Relaxed structures: GaAl5Sb6

In GaAl5Sb6, one Ga atom in 4 was replaced by Cd, Sn or Hg. All runs used one cell of 48 atoms, in which the atoms and the lattice relaxed.

GaAl5Sb6 (R3), relaxed in r2SCAN (our DFT code):
{"group": "R3", "cell": {"a": 7.531, "c": 21.512}, "sites": [["Al", "3a", 0, 0, 0.6666], ["Al", "3a", 0, 0, 0.9995], ["Al", "9b", 0.0005, 0.3336, 0.1665], ["Ga", "3a", 0, 0, 0.333], ["Sb", "3a", 0, 0, 0.2088], ["Sb", "3a", 0, 0, 0.542], ["Sb", "3a", 0, 0, 0.875], ["Sb", "9b", 0.0015, 0.3345, 0.0418]]}

GaAl5Sb6 (R3), relaxed in r2SCAN+D3(BJ)-ATM (our DFT code):
{"group": "R3", "cell": {"a": 7.5, "c": 21.427}, "sites": [["Al", "3a", 0, 0, 0.6666], ["Al", "3a", 0, 0, 0.9995], ["Al", "9b", 0.0005, 0.3336, 0.1665], ["Ga", "3a", 0, 0, 0.3329], ["Sb", "3a", 0, 0, 0.2088], ["Sb", "3a", 0, 0, 0.5421], ["Sb", "3a", 0, 0, 0.875], ["Sb", "9b", 0.0015, 0.3345, 0.0418]]}

GaAl5Sb6 (R3), relaxed in LDA (CP2K):
{"group": "R3", "cell": {"a": 7.436, "c": 21.242}, "sites": [["Al", "3a", 0, 0, 0.6667], ["Al", "3a", 0, 0, 0.9996], ["Al", "9b", 0.0006, 0.3337, 0.1665], ["Ga", "3a", 0, 0, 0.3329], ["Sb", "3a", 0, 0, 0.2087], ["Sb", "3a", 0, 0, 0.5421], ["Sb", "3a", 0, 0, 0.875], ["Sb", "9b", 0.0015, 0.3345, 0.0418]]}

Cd substituting for Ga in GaAl5Sb6 (R3), 1 in 4, relaxed in r2SCAN (our DFT code):
{"group": "R3", "cell": {"a": 15.091, "c": 21.566}, "sites": [["Al", "3a", 0, 0, 0.6652], ["Al", "3a", 0, 0, 0.9993], ["Al", "9b", 0.0002, 0.3329, 0.1667], ["Al", "9b", 0.0005, 0.8334, 0.8331], ["Al", "9b", 0.0008, 0.5018, 0.6664], ["Al", "9b", 0.1651, 0.6672, 0.1671], ["Al", "9b", 0.1661, 0.8317, 0.334], ["Al", "9b", 0.1661, 0.166, 0.1649], ["Cd", "3a", 0, 0, 0.3326], ["Ga", "9b", 0.0001, 0.4991, 0.333], ["Sb", "3a", 0, 0, 0.204], ["Sb", "3a", 0, 0, 0.5409], ["Sb", "3a", 0, 0, 0.8749], ["Sb", "9b", 0, 0.8271, 0.3774], ["Sb", "9b", 0.0005, 0.3335, 0.0419], ["Sb", "9b", 0.0013, 0.5008, 0.8761], ["Sb", "9b", 0.002, 0.8353, 0.7084], ["Sb", "9b", 0.1664, 0.3337, 0.5425], ["Sb", "9b", 0.1668, 0.8327, 0.8751], ["Sb", "9b", 0.1675, 0.1657, 0.0407]]}

Cd substituting for Ga in GaAl5Sb6 (R3), 1 in 4, relaxed in PBEsol (our DFT code):
{"group": "R3", "cell": {"a": 15.037, "c": 21.471}, "sites": [["Al", "3a", 0, 0, 0.6653], ["Al", "3a", 0, 0, 0.9995], ["Al", "9b", 0.0002, 0.3329, 0.1667], ["Al", "9b", 0.0006, 0.8334, 0.8332], ["Al", "9b", 0.0007, 0.5017, 0.6665], ["Al", "9b", 0.1652, 0.6672, 0.1671], ["Al", "9b", 0.166, 0.8316, 0.3341], ["Al", "9b", 0.1661, 0.166, 0.1649], ["Cd", "3a", 0, 0, 0.3325], ["Ga", "9b", 0.0001, 0.4991, 0.333], ["Sb", "3a", 0, 0, 0.2044], ["Sb", "3a", 0, 0, 0.5409], ["Sb", "3a", 0, 0, 0.8749], ["Sb", "9b", 0, 0.8281, 0.3772], ["Sb", "9b", 0.0003, 0.3334, 0.0418], ["Sb", "9b", 0.0014, 0.5008, 0.8761], ["Sb", "9b", 0.0022, 0.8353, 0.7084], ["Sb", "9b", 0.1664, 0.3337, 0.5425], ["Sb", "9b", 0.1669, 0.8327, 0.8751], ["Sb", "9b", 0.1676, 0.6687, 0.7072]]}

Cd substituting for Ga in GaAl5Sb6 (R3), 1 in 4, relaxed in r2SCAN+D3(BJ)-ATM (our DFT code):
{"group": "R3", "cell": {"a": 15.028, "c": 21.482}, "sites": [["Al", "3a", 0, 0, 0.6652], ["Al", "3a", 0, 0, 0.9993], ["Al", "9b", 0.0002, 0.3329, 0.1667], ["Al", "9b", 0.0005, 0.8334, 0.8331], ["Al", "9b", 0.0008, 0.5017, 0.6664], ["Al", "9b", 0.1652, 0.6672, 0.1671], ["Al", "9b", 0.1662, 0.8317, 0.334], ["Al", "9b", 0.1662, 0.1661, 0.1649], ["Cd", "3a", 0, 0, 0.3326], ["Ga", "9b", 0.0001, 0.4991, 0.333], ["Sb", "3a", 0, 0, 0.204], ["Sb", "3a", 0, 0, 0.5409], ["Sb", "3a", 0, 0, 0.8749], ["Sb", "9b", 0.0004, 0.3334, 0.0419], ["Sb", "9b", 0.0013, 0.5008, 0.8761], ["Sb", "9b", 0.0021, 0.8353, 0.7084], ["Sb", "9b", 0.1605, "2/3", 0.0441], ["Sb", "9b", 0.1664, 0.3337, 0.5425], ["Sb", "9b", 0.1668, 0.8327, 0.8751], ["Sb", "9b", 0.1676, 0.1657, 0.0407]]}

Cd substituting for Ga in GaAl5Sb6 (R3), 1 in 4, relaxed in LDA (CP2K):
{"group": "R3", "cell": {"a": 14.897, "c": 21.293}, "sites": [["Al", "3a", 0, 0, 0.6653], ["Al", "3a", 0, 0, 0.9995], ["Al", "9b", 0.0002, 0.333, 0.1667], ["Al", "9b", 0.0005, 0.8334, 0.8332], ["Al", "9b", 0.0007, 0.5017, 0.6664], ["Al", "9b", 0.1652, 0.6672, 0.1671], ["Al", "9b", 0.1661, 0.8317, 0.334], ["Al", "9b", 0.1661, 0.166, 0.165], ["Cd", "3a", 0, 0, 0.3326], ["Ga", "9b", 0.0001, 0.4991, 0.333], ["Sb", "3a", 0, 0, 0.2043], ["Sb", "3a", 0, 0, 0.5409], ["Sb", "3a", 0, 0, 0.875], ["Sb", "9b", 0, 0.8277, 0.3772], ["Sb", "9b", 0.0005, 0.3335, 0.0419], ["Sb", "9b", 0.0013, 0.5008, 0.8761], ["Sb", "9b", 0.002, 0.8353, 0.7084], ["Sb", "9b", 0.1664, 0.3337, 0.5425], ["Sb", "9b", 0.1668, 0.8327, 0.8751], ["Sb", "9b", 0.1676, 0.6685, 0.7074]]}

Sn substituting for Ga in GaAl5Sb6 (R3), 1 in 4, relaxed in r2SCAN (our DFT code):
{"group": "R3", "cell": {"a": 15.131, "c": 21.578}, "sites": [["Al", "3a", 0, 0, 0.6657], ["Al", "3a", 0, 0, 0.9998], ["Al", "9b", 0, 0.3334, 0.4999], ["Al", "9b", 0.0001, 0.8336, 0.833], ["Al", "9b", 0.0035, 0.5011, 0.6658], ["Al", "9b", 0.1645, 0.6667, 0.8317], ["Al", "9b", 0.1651, 0.6669, 0.1687], ["Al", "9b", 0.1679, 0.3368, 0.3334], ["Ga", "9b", 0.0003, 0.5001, 0.3329], ["Sb", "3a", 0, 0, 0.2002], ["Sb", "3a", 0, 0, 0.5407], ["Sb", "3a", 0, 0, 0.875], ["Sb", "9b", 0.0001, 0.5001, 0.5415], ["Sb", "9b", 0.0008, 0.3335, 0.7086], ["Sb", "9b", 0.0009, 0.4999, 0.8759], ["Sb", "9b", 0.0017, 0.8351, 0.7083], ["Sb", "9b", 0.1545, 0.6669, 0.0451], ["Sb", "9b", 0.1667, 0.334, 0.5423], ["Sb", "9b", 0.1674, 0.1657, 0.041], ["Sn", "3a", 0, 0, 0.3338]]}

Sn substituting for Ga in GaAl5Sb6 (R3), 1 in 4, relaxed in PBEsol (our DFT code):
{"group": "R3", "cell": {"a": 15.083, "c": 21.482}, "sites": [["Al", "3a", 0, 0, 0.0001], ["Al", "3a", 0, 0, 0.6659], ["Al", "9b", 0.0001, 0.8336, 0.833], ["Al", "9b", 0.0001, 0.3334, 0.4999], ["Al", "9b", 0.0034, 0.5007, 0.6658], ["Al", "9b", 0.1642, 0.6667, 0.8318], ["Al", "9b", 0.1653, 0.667, 0.1689], ["Al", "9b", 0.1677, 0.3368, 0.3335], ["Ga", "9b", 0.0003, 0.5002, 0.3328], ["Sb", "3a", 0, 0, 0.2001], ["Sb", "3a", 0, 0, 0.5408], ["Sb", "3a", 0, 0, 0.8751], ["Sb", "9b", 0.0002, 0.5, 0.5415], ["Sb", "9b", 0.0009, 0.4998, 0.8759], ["Sb", "9b", 0.0011, 0.3334, 0.7085], ["Sb", "9b", 0.0018, 0.8349, 0.7082], ["Sb", "9b", 0.1551, 0.667, 0.045], ["Sb", "9b", 0.1667, 0.334, 0.5422], ["Sb", "9b", 0.1674, 0.6684, 0.7075], ["Sn", "3a", 0, 0, 0.3335]]}

Sn substituting for Ga in GaAl5Sb6 (R3), 1 in 4, relaxed in r2SCAN+D3(BJ)-ATM (our DFT code):
{"group": "R3", "cell": {"a": 15.067, "c": 21.491}, "sites": [["Al", "3a", 0, 0, 0.6656], ["Al", "3a", 0, 0, 0.9998], ["Al", "9b", 0, 0.8336, 0.833], ["Al", "9b", 0, 0.3334, 0.4999], ["Al", "9b", 0.0035, 0.5011, 0.6657], ["Al", "9b", 0.1645, 0.6667, 0.8318], ["Al", "9b", 0.1651, 0.6669, 0.1687], ["Al", "9b", 0.1679, 0.3369, 0.3334], ["Ga", "9b", 0.0003, 0.5002, 0.3329], ["Sb", "3a", 0, 0, 0.2003], ["Sb", "3a", 0, 0, 0.5406], ["Sb", "3a", 0, 0, 0.875], ["Sb", "9b", 0.0002, 0.5001, 0.5415], ["Sb", "9b", 0.0009, 0.3335, 0.7086], ["Sb", "9b", 0.0009, 0.4999, 0.8759], ["Sb", "9b", 0.0017, 0.8351, 0.7083], ["Sb", "9b", 0.1544, 0.6669, 0.0451], ["Sb", "9b", 0.1667, 0.334, 0.5423], ["Sb", "9b", 0.1674, 0.1657, 0.041], ["Sn", "3a", 0, 0, 0.3339]]}

Sn substituting for Ga in GaAl5Sb6 (R3), 1 in 4, relaxed in LDA (CP2K):
{"group": "R3", "cell": {"a": 14.947, "c": 21.267}, "sites": [["Al", "3a", 0, 0, 0.0001], ["Al", "3a", 0, 0, 0.6661], ["Al", "9b", 0.0002, 0.3336, 0.5], ["Al", "9b", 0.0033, 0.5006, 0.6659], ["Al", "9b", 0.1641, 0.6667, 0.8322], ["Al", "9b", 0.1653, 0.6667, 0.1687], ["Al", "9b", 0.1665, 0.1665, 0.8331], ["Al", "9b", 0.1673, 0.3367, 0.3333], ["Ga", "9b", 0.0002, 0.5005, 0.3329], ["Sb", "3a", 0, 0, 0.2011], ["Sb", "3a", 0, 0, 0.5408], ["Sb", "3a", 0, 0, 0.875], ["Sb", "9b", 0.0004, 0.5002, 0.5414], ["Sb", "9b", 0.0006, 0.4996, 0.8756], ["Sb", "9b", 0.0012, 0.3334, 0.7085], ["Sb", "9b", 0.0013, 0.8345, 0.7082], ["Sb", "9b", 0.1556, 0.6668, 0.0445], ["Sb", "9b", 0.1668, 0.334, 0.5421], ["Sb", "9b", 0.1672, 0.6679, 0.7078], ["Sn", "3a", 0, 0, 0.334]]}

Hg substituting for Ga in GaAl5Sb6 (R3), 1 in 4, relaxed in r2SCAN (our DFT code):
{"group": "R3", "cell": {"a": 15.089, "c": 21.565}, "sites": [["Al", "3a", 0, 0, 0.6654], ["Al", "3a", 0, 0, 0.9994], ["Al", "9b", 0.0001, 0.333, 0.1667], ["Al", "9b", 0.0005, 0.8334, 0.8332], ["Al", "9b", 0.0006, 0.5014, 0.6664], ["Al", "9b", 0.1653, 0.6671, 0.1671], ["Al", "9b", 0.1662, 0.8319, 0.3339], ["Al", "9b", 0.1665, 0.1664, 0.165], ["Ga", "9b", 0.0001, 0.4992, 0.333], ["Hg", "3a", 0, 0, 0.3318], ["Sb", "3a", 0, 0, 0.2036], ["Sb", "3a", 0, 0, 0.541], ["Sb", "3a", 0, 0, 0.875], ["Sb", "9b", 0, 0.8275, 0.3773], ["Sb", "9b", 0.0003, 0.3334, 0.042], ["Sb", "9b", 0.0012, 0.5007, 0.8761], ["Sb", "9b", 0.0019, 0.8351, 0.7085], ["Sb", "9b", 0.1665, 0.3337, 0.5425], ["Sb", "9b", 0.1668, 0.8328, 0.8752], ["Sb", "9b", 0.1675, 0.6684, 0.7074]]}

Hg substituting for Ga in GaAl5Sb6 (R3), 1 in 4, relaxed in PBEsol (our DFT code):
{"group": "R3", "cell": {"a": 15.036, "c": 21.472}, "sites": [["Al", "3a", 0, 0, 0.6654], ["Al", "3a", 0, 0, 0.9996], ["Al", "9b", 0.0002, 0.333, 0.1667], ["Al", "9b", 0.0005, 0.5014, 0.6665], ["Al", "9b", 0.0006, 0.8334, 0.8332], ["Al", "9b", 0.1654, 0.6672, 0.1672], ["Al", "9b", 0.1662, 0.8318, 0.334], ["Al", "9b", 0.1665, 0.1664, 0.165], ["Ga", "9b", 0.0001, 0.4991, 0.333], ["Hg", "3a", 0, 0, 0.3317], ["Sb", "3a", 0, 0, 0.2039], ["Sb", "3a", 0, 0, 0.541], ["Sb", "3a", 0, 0, 0.875], ["Sb", "9b", 0, 0.3336, 0.7085], ["Sb", "9b", 0, 0.8283, 0.3772], ["Sb", "9b", 0.0013, 0.5007, 0.8761], ["Sb", "9b", 0.0021, 0.8351, 0.7084], ["Sb", "9b", 0.1664, 0.3337, 0.5425], ["Sb", "9b", 0.1669, 0.8328, 0.8752], ["Sb", "9b", 0.1674, 0.6685, 0.7073]]}

Hg substituting for Ga in GaAl5Sb6 (R3), 1 in 4, relaxed in r2SCAN+D3(BJ)-ATM (our DFT code):
{"group": "R3", "cell": {"a": 15.026, "c": 21.481}, "sites": [["Al", "3a", 0, 0, 0.6653], ["Al", "3a", 0, 0, 0.9994], ["Al", "9b", 0.0002, 0.333, 0.1667], ["Al", "9b", 0.0005, 0.8334, 0.8332], ["Al", "9b", 0.0006, 0.5014, 0.6664], ["Al", "9b", 0.1653, 0.6671, 0.1672], ["Al", "9b", 0.1663, 0.8319, 0.3339], ["Al", "9b", 0.1666, 0.1665, 0.165], ["Ga", "9b", 0.0001, 0.4992, 0.333], ["Hg", "3a", 0, 0, 0.3317], ["Sb", "3a", 0, 0, 0.2036], ["Sb", "3a", 0, 0, 0.541], ["Sb", "3a", 0, 0, 0.875], ["Sb", "9b", 0, 0.8276, 0.3773], ["Sb", "9b", 0.0003, 0.3334, 0.042], ["Sb", "9b", 0.0012, 0.5007, 0.8761], ["Sb", "9b", 0.0019, 0.8351, 0.7085], ["Sb", "9b", 0.1665, 0.3337, 0.5426], ["Sb", "9b", 0.1668, 0.8328, 0.8752], ["Sb", "9b", 0.1674, 0.6684, 0.7074]]}

Hg substituting for Ga in GaAl5Sb6 (R3), 1 in 4, relaxed in LDA (CP2K):
{"group": "R3", "cell": {"a": 14.897, "c": 21.294}, "sites": [["Al", "3a", 0, 0, 0.6653], ["Al", "3a", 0, 0, 0.9996], ["Al", "9b", 0.0002, 0.333, 0.1667], ["Al", "9b", 0.0005, 0.8334, 0.8332], ["Al", "9b", 0.0006, 0.5014, 0.6664], ["Al", "9b", 0.1653, 0.6671, 0.1672], ["Al", "9b", 0.1663, 0.8318, 0.3339], ["Al", "9b", 0.1665, 0.1664, 0.165], ["Ga", "9b", 0.0001, 0.4991, 0.333], ["Hg", "3a", 0, 0, 0.332], ["Sb", "3a", 0, 0, 0.2038], ["Sb", "3a", 0, 0, 0.5409], ["Sb", "3a", 0, 0, 0.8751], ["Sb", "9b", 0, 0.8278, 0.3772], ["Sb", "9b", 0.0004, 0.3335, 0.0419], ["Sb", "9b", 0.0012, 0.5007, 0.8761], ["Sb", "9b", 0.0019, 0.8351, 0.7084], ["Sb", "9b", 0.1665, 0.3337, 0.5425], ["Sb", "9b", 0.1669, 0.8328, 0.8751], ["Sb", "9b", 0.1674, 0.6683, 0.7074]]}
